BeZnGe2As4 (C2)

BeZnGe2As4 was derived from BeZnSi2As4 (I-4) by rearranging the Be and Zn atoms into a pattern of space group C2, then replacing Si by Ge.

How was it computed?
r2SCAN: meta-GGA DFT (VASP), gave the structure
HSE06: hybrid DFT (VASP), at the r2SCAN geometry
PBEsol: plane-wave DFT (VASP), relaxed for itself

Computing times, on virtual CPUs of a shared Intel Xeon server
Method | k-points | One run
r2SCAN (VASP) | 4×4×4 | not given
r2SCAN (GPAW) | 4×4×4 | 14 min on 8 CPUs
PBEsol (VASP) | 4×4×4 | not given
GLLB-SC (GPAW) | 4×4×4 | 4.3 min on 4 CPUs
r2SCANh (VASP) | 2×2×2 | not given
HSE06 (VASP) | 2×2×2 | not given
One run is the wall time to compute the 24-atom cell from scratch, at fixed geometry with those k-points, plus any analysis of its bands, orbitals and charges, which differs between methods.

Where are the atoms?
data_BeZnGe2As4
_symmetry_space_group_name_H-M 'C2'
_symmetry_Int_Tables_number 5
_cell_length_a 7.832
_cell_length_b 11.043
_cell_length_c 12.387
_cell_angle_alpha 90
_cell_angle_beta 108.43
_cell_angle_gamma 90
loop_
_atom_site_label
_atom_site_fract_x
_atom_site_fract_y
_atom_site_fract_z
Be1 0.1669 0.1675 0.3358
Zn1 0 0.6664 0
Ge1 0.3293 0.1672 0.6566
Ge2 0 0.1647 0
Ge3 0 0.4179 0.5
Ge4 0.3399 0.4156 0.1769
Zn2 0.1619 0.4166 0.8311
Be2 0 0.9183 0.5
As1 0.2555 0.296 0.4872
As2 0.0887 0.7893 0.1717
As3 0.0887 0.2844 0.1762
As4 0.0646 0.044 0.6531
As5 0.4037 0.0486 0.334
As6 0.2506 0.537 0.0043

What does the calculation predict?
Method | Band gap (eV) | Formation energy (eV/atom) | Volume per atom (Å³) | Harmonic-mean hole mass (m_e)
r2SCAN | 0.93 | −0.231 | 21.17 | 0.16
HSE06 | 1.40 | n/a | n/a | n/a
PBEsol | 0.56 | −0.131 | 21.02 | 0.13

In r2SCAN the gap is nearly direct in this ordered cell; the valence edge is mainly As p; the conduction edge is mainly Ge s, As p and As s.

What is known of its stability?
At 0 K, the machine-learned potential PET-MAD-S 1.6 finds no imaginary vibration at the zone centre.